Relaxed structures: K3CoN6O12

One point defect at a time was put into K3CoN6O12: K vacancy (site 2 of 2); O interstitial; H interstitial. The perfect cell has 44 atoms. Its lattice was held, and the atoms relaxed.

K3CoN6O12 (Fm-3), relaxed in r2SCAN:
{"group": "Fm-3", "cell": {"a": 10.43}, "sites": [["Co", "4b", 0, 0, 0.5], ["K", "4a", 0, 0, 0], ["K", "8c", 0.25, 0.25, 0.25], ["N", "24e", 0, 0, 0.3146], ["O", "48h", 0, 0.2448, 0.3974]]}

K3CoN6O12 (Fm-3), relaxed in PBEsol:
{"group": "Fm-3", "cell": {"a": 10.454}, "sites": [["Co", "4b", 0, 0, 0.5], ["K", "4a", 0, 0, 0], ["K", "8c", 0.25, 0.25, 0.25], ["N", "24e", 0, 0, 0.316], ["O", "48h", 0, 0.2433, 0.3975]]}

A neutral K vacancy (site 2 of 2) in K3CoN6O12 (Fm-3), 44-atom cell, spin-polarized, relaxed in r2SCAN:
{"group": "C222", "cell": {"a": 10.43, "b": 10.43, "c": 10.43}, "sites": [["Co", "4k", 0.25, 0.25, 0.2535], ["K", "2a", 0, 0, 0], ["K", "2c", 0, 0.5, 0.5], ["K", "2d", 0, 0, 0.5], ["K", "4k", 0.25, 0.25, 0.7562], ["N", "4k", 0.25, 0.25, 0.0676], ["N", "4k", 0.25, 0.25, 0.4401], ["N", "8l", 0.0641, 0.2479, 0.256], ["N", "8l", 0.2498, 0.0635, 0.2531], ["O", "8l", 0.0049, 0.1453, 0.2519], ["O", "8l", 0.0066, 0.3503, 0.2645], ["O", "8l", 0.1476, 0.2441, 0.499], ["O", "8l", 0.149, 0.2308, 0.0101], ["O", "8l", 0.244, 0.0052, 0.1517], ["O", "8l", 0.2454, 0.4938, 0.357]]}

A neutral K vacancy (site 2 of 2) in K3CoN6O12 (Fm-3), 44-atom cell, spin-polarized, relaxed in PBEsol:
{"group": "C222", "cell": {"a": 10.454, "b": 10.454, "c": 10.454}, "sites": [["Co", "4k", 0.25, 0.25, 0.2546], ["K", "2a", 0, 0, 0], ["K", "2c", 0, 0.5, 0.5], ["K", "2d", 0, 0, 0.5], ["K", "4k", 0.25, 0.25, 0.7571], ["N", "4k", 0.25, 0.25, 0.07], ["N", "4k", 0.25, 0.25, 0.4395], ["N", "8l", 0.0656, 0.2479, 0.2571], ["N", "8l", 0.2499, 0.4349, 0.254], ["O", "8l", 0.0066, 0.1452, 0.252], ["O", "8l", 0.0079, 0.3501, 0.2664], ["O", "8l", 0.1477, 0.242, 0.4984], ["O", "8l", 0.1496, 0.2285, 0.0124], ["O", "8l", 0.2434, 0.0064, 0.1528], ["O", "8l", 0.2439, 0.492, 0.3579]]}

A neutral O interstitial in K3CoN6O12 (Fm-3), 44-atom cell, relaxed in r2SCAN:
45
Lattice="-5.215 0 5.215 -5.215 0 -5.215 0 -10.43 0" pbc="T T T"
N -5.251 -3.289 -5.167
N -5.261 -7.159 -5.089
Co -5.285 -5.22 -5.098
O -5.176 -2.636 -4.126
O -5.306 -7.79 -4.029
N -5.342 -5.13 -3.159
O -6.115 -0.338 -2.693
O -3.975 -0.257 -2.707
O -6.431 -4.961 -2.608
K -2.632 -7.871 -2.49
O -4.311 -5.193 -2.482
K -7.859 -2.637 -2.536
N -5.045 -0.321 -2.088
O -6.054 -7.042 -1.02
O -5.123 -2.681 -0.957
O -4.871 -8.787 -0.763
O -7.565 -9.438 -0.213
N -5.508 -7.804 -0.234
Co -5.036 -0.157 -0.151
N -6.982 -0.092 -0.163
O -2.502 -1.258 -0.13
O -7.634 -1.142 -0.11
N -3.104 -0.18 -0.093
K -10.277 -0.034 -0.107
O -2.474 -9.554 -0.005
O -2.639 -6.305 0.037
N -2.006 -5.237 0.067
O -2.618 -4.167 0.072
O -7.956 -4.135 0.078
N -5.11 -1.988 0.061
N -8.589 -5.193 0.233
K -5.272 -5 0.245
O -8.001 -6.224 0.529
O -5.49 -7.652 0.993
O -5.147 -2.504 1.186
N -5.083 -10.344 1.777
O -6.16 -10.266 2.372
O -4.025 -10.347 2.426
K -2.764 -7.841 2.432
K -7.774 -2.718 2.621
O -4.163 -5.305 2.81
O -6.3 -5.187 2.784
N -5.239 -5.248 3.415
O -5.249 -2.71 4.168
O -5.187 -7.77 4.265

A neutral O interstitial in K3CoN6O12 (Fm-3), 44-atom cell, relaxed in PBEsol:
45
Lattice="-5.2271 0 5.2271 -5.2271 0 -5.2271 0 -10.4543 0" pbc="T T T"
N -5.238 -3.315 -5.173
N -5.267 -7.162 -5.078
Co -5.281 -5.235 -5.096
O -5.138 -2.656 -4.135
O -5.341 -7.788 -4.014
N -5.343 -5.132 -3.166
O -6.144 -0.41 -2.707
O -4.002 -0.28 -2.718
O -6.431 -4.934 -2.618
K -2.57 -2.747 -2.571
K -2.621 -7.871 -2.477
O -4.314 -5.217 -2.484
K -7.893 -2.661 -2.52
N -5.073 -0.355 -2.099
O -6.08 -7.02 -1.009
O -5.106 -2.689 -0.942
O -4.965 -8.825 -0.826
N -5.538 -7.823 -0.251
O -7.586 -9.474 -0.238
O -2.526 -1.228 -0.173
Co -5.068 -0.159 -0.171
N -7.002 -0.106 -0.187
O -7.654 -1.159 -0.138
N -3.148 -0.159 -0.123
K -10.322 -0.037 -0.122
O -2.534 -9.543 -0.032
O -2.613 -6.311 0.052
N -1.978 -5.241 0.083
O -7.964 -4.17 0.083
O -2.591 -4.168 0.093
N -5.119 -1.976 0.066
N -8.606 -5.223 0.255
K -5.26 -5.003 0.276
O -8.024 -6.256 0.57
O -5.475 -7.689 0.978
O -5.165 -2.479 1.201
N -5.113 -10.343 1.74
O -6.192 -10.246 2.334
O -4.052 -10.344 2.39
K -2.76 -7.859 2.437
O -4.155 -5.329 2.847
O -6.296 -5.208 2.817
N -5.234 -5.27 3.453
O -5.266 -2.736 4.182
O -5.173 -7.78 4.303

A neutral H interstitial in K3CoN6O12 (Fm-3), 44-atom cell, spin-polarized, relaxed in r2SCAN:
45
Lattice="-5.215 0 5.215 -5.215 0 -5.215 0 -10.43 0" pbc="T T T"
N -5.247 -7.144 -5.168
Co -5.237 -5.21 -5.169
O -5.232 -2.592 -4.162
O -5.321 -7.787 -4.118
N -5.308 -5.125 -3.234
K -7.835 -7.776 -2.581
O -4.162 -5.696 -2.557
O -6.358 -5.29 -2.588
K -7.777 -2.67 -2.595
K -2.592 -2.617 -2.579
O -6.241 -0.014 -2.562
O -4.1 -0.018 -2.572
H -4.568 -6.397 -2.005
N -5.169 -0.014 -1.951
O -5.161 -7.898 -1.125
O -5.18 -2.557 -1.054
K -10.384 -10.42 -0.011
O -7.71 -9.354 0.007
O -2.616 -9.362 -0.043
N -5.152 -8.494 -0.035
O -7.893 -6.284 0.027
O -2.584 -6.27 -0.018
N -1.955 -5.205 0.006
O -2.573 -4.132 0.001
N -0.009 -3.249 0.008
N -5.172 -1.922 0.006
O -7.721 -1.064 -0.022
O -2.615 -1.073 -0.02
N -7.097 0.001 -0.011
Co -5.161 0.001 -0.016
N -3.232 -0.003 -0.026
N -8.523 -5.222 0.091
K -5.262 -5.133 0.118
O -7.905 -4.15 0.174
O -5.14 -7.848 1.014
O -5.179 -2.522 1.086
N -5.151 -10.414 1.919
O -6.222 -10.418 2.54
O -4.082 -10.401 2.535
K -7.587 -7.922 2.552
O -6.273 -5.244 2.682
O -4.134 -5.202 2.7
N -5.208 -5.212 3.317
O -5.2 -2.661 4.132
O -5.178 -7.75 4.18

A neutral H interstitial in K3CoN6O12 (Fm-3), 44-atom cell, spin-polarized, relaxed in PBEsol:
45
Lattice="-5.2271 0 5.2271 -5.2271 0 -5.2271 0 -10.4543 0" pbc="T T T"
Co -5.244 -5.229 -5.169
N -5.227 -3.279 -5.189
O -5.416 -7.803 -4.154
O -5.253 -2.629 -4.138
N -5.306 -5.174 -3.229
O -4.221 -5.824 -2.564
O -6.37 -5.275 -2.591
K -7.781 -2.693 -2.606
O -6.26 -0.046 -2.564
O -4.115 -0.043 -2.58
H -4.675 -6.505 -1.984
N -5.185 -0.035 -1.955
O -5.21 -7.953 -1.189
O -5.176 -2.551 -1.039
N -3.253 -10.446 -0.053
O -2.638 -9.373 -0.097
N -5.172 -8.525 -0.081
N -7.098 -10.452 -0.015
K -10.408 -10.447 -0.015
Co -5.172 -10.446 -0.031
O -7.715 -9.377 0.021
N -0.048 -7.149 0.036
O -7.921 -6.306 0.031
O -2.579 -6.27 0.007
N -1.938 -5.208 0.014
O -2.551 -4.128 -0.009
N -5.176 -1.903 0.015
O -7.721 -1.066 -0.037
O -2.632 -1.063 -0.03
N -8.554 -5.244 0.119
K -5.265 -5.117 0.144
O -7.935 -4.173 0.24
O -5.14 -7.854 0.954
O -5.187 -2.493 1.105
N -5.153 -10.408 1.894
O -6.224 -10.421 2.522
O -4.081 -10.376 2.507
K -7.55 -7.915 2.545
K -2.651 -7.753 2.641
O -6.276 -5.263 2.712
O -4.133 -5.188 2.737
K -7.782 -2.576 2.653
N -5.211 -5.208 3.354
O -5.162 -7.749 4.176
O -5.193 -2.68 4.176
